Tetragonal Co4Ni4N from first principles

Co4Ni4N was built from Co8N (Fm-3m) by making a 1 + 1 superlattice of Co and Ni (110) planes.

Our DFT code relaxed the cell in PBEsol, with our DFT code's soft PAW datasets, plane waves to 420 eV, Gaussian smearing of 0.1 eV. That geometry also served for the hybrid HSE06 (our DFT code). A copy was also relaxed with the machine-learned potential SevenNet-l3i5.

Computing times, on virtual CPUs of a shared AMD EPYC server
Method | k-points | One run
PBEsol (our DFT code) | 8×8×8 | 60 s on 1 CPU
r2SCAN (VASP) | 8×8×8 | not given
HSE12s (our DFT code) | 5×5×5 | 65 s on 4 CPUs
HSE06 (our DFT code) | 8×8×8 | 59 s on 16 CPUs
SevenNet-l3i5 | n/a | under 1 s on 1 CPU
PBEsol+DMFT (w2dynamics) | 8×8×8 | not given
One run is the wall time to compute the 9-atom cell from scratch, at fixed geometry with those k-points, plus any analysis of its bands, orbitals and charges, which differs between methods. DMFT's k-points and times are for primitive cells, which can have fewer atoms, and one run covers its bands and all the iterations of its loop.

HSE06 tends to make a metal's bands too wide and its moments too large, so a GGA is often nearer to measurement. The density of states is a broadened average over interpolated bands, and can be 20% or more from the value at the Fermi level itself. The spins were started parallel, and another order may lie lower.

The crystal is tetragonal (I4/mmm). Its primitive cell in fractional coordinates:
a, b, c = 5.038, 4.987, 4.987 Å; α, β, γ = 90°, 119.66°, 119.66°
N 0 0 0
Ni 0.5 0.25 0.75
Ni 0.5 0.75 0.25
Ni 0.5184 0.2592 0.2592
Ni 0.4816 0.7408 0.7408
Co 0 0.7399 0.7399
Co 0 0.2601 0.2601
Co 0 0.2601 0.7399
Co 0 0.7399 0.2601

At 0 K, SevenNet-l3i5 finds no imaginary vibration in a supercell of 72 atoms. In PBEsol it is unstable against its elements.

Formation energy (eV/atom): PBEsol gives 0.022, SevenNet-l3i5 gives −0.011
Spin moment per atom (μB): PBEsol gives 0.82, HSE06 gives 1.12
Volume per atom (Å³): PBEsol gives 9.94, SevenNet-l3i5 gives 10.37
Bulk modulus (GPa): SevenNet-l3i5 gives 299
Density of states within 0.4 eV of E_F (states/eV per atom): PBEsol gives 1.32, HSE06 gives 0.36

It has no band gap in PBEsol, and the states at the Fermi level are mainly Co d and Ni d. It has none in HSE06 either. Local-orbital LDA in the program CP2K has no result, as it didn't converge within the allowed steps. Dynamical mean-field theory (PBEsol+DMFT in w2dynamics; U = 8.1 eV and J = 0.88 eV on Co d; U = 8.9 eV and J = 0.93 eV on Ni d; a static U of 6 eV on N p) describes the paramagnet at 600 K. Such results depend on U and J, and some true Mott insulators stay metals. The paramagnet is a Fermi liquid. It has a mass enhancement of 2.4 and unscreened d moments of up to 0.8 μB.